Crystal record: Y2RhSi (Amm2)

This crystal was derived from Y2IrSi (Amm2) by replacing Ir by Rh.

Structure relaxed by r2SCAN in our DFT code. Relaxed separately: the hybrid HSE06 (our DFT code), PBEsol (our DFT code) and the machine-learned potential MACE-MPA-0.

Computing times, on virtual CPUs of a shared AMD EPYC server
Method | k-points | One run
r2SCAN (our DFT code) | 10×10×10 | 2.4 min on 1 CPU
r2SCAN (VASP) | 10×10×10 | not given
PBEsol (our DFT code) | 10×10×10 | 74 s on 1 CPU
r2SCAN (our DFT code, second run) | 10×10×10 | 52 s on 1 CPU
HSE06 (our DFT code) | 8×8×8 | 98 s on 4 CPUs
MACE-MPA-0 | n/a | under 1 s on 1 CPU
PBEsol+DMFT (w2dynamics) | 10×10×10 | not given
One run is the wall time to compute the 4-atom cell from scratch, at fixed geometry with those k-points, plus any analysis of its bands, orbitals and charges, which differs between methods. DMFT's k-points and times are for primitive cells, which can have fewer atoms, and one run covers its bands and all the iterations of its loop.

The Fermi velocity is from interpolated bands, which at times puts it 10 to 20% too low. HSE06 tends to make a metal's bands too wide and its moments too large, so a GGA is often nearer to measurement. The density of states is a broadened average over interpolated bands, and can be 20% or more from the value at the Fermi level itself.

data_Y2RhSi
_symmetry_space_group_name_H-M 'Amm2'
_symmetry_Int_Tables_number 38
_cell_length_a 4.002
_cell_length_b 4.131
_cell_length_c 10.61
_cell_angle_alpha 90
_cell_angle_beta 90
_cell_angle_gamma 90
loop_
_atom_site_label
_atom_site_fract_x
_atom_site_fract_y
_atom_site_fract_z
Si1 0.5 0 0.4245
Y1 0 0 0.9979
Y2 0.5 0 0.7173
Rh1 0 0 0.283

At 0 K, r2SCAN finds no imaginary vibration at the zone centre.

Property | r2SCAN | HSE06 | PBEsol | MACE-MPA-0
Formation energy (eV/atom) | −0.910 | −0.975 | −0.863 | −0.861
Volume per atom (Å³) | 21.93 | 21.89 | 21.19 | 22.16
Bulk modulus (GPa) | n/a | 85 | 93 | 83
Density of states at E_F (states/eV per atom) | 0.68 | 0.58 | 0.72 | n/a
Shear modulus (GPa) | n/a | n/a | 30 | 30
Debye temperature from elasticity (K) | n/a | n/a | 270 | 269
Highest phonon at Γ (cm⁻¹) | 307 | 313 | 314 | 265
Mean Fermi velocity (10⁵ m/s) | 3.2 | 3.4 | 3.0 | n/a

It has no band gap in r2SCAN. It has none in HSE06 either. Dynamical mean-field theory (PBEsol+DMFT in w2dynamics; U = 4.5 eV and J = 0.67 eV on Rh d) describes the paramagnet at 600 K. Such results depend on U and J. The paramagnet is a Fermi liquid. It has a mass enhancement of 1.0 and no large unscreened d moment.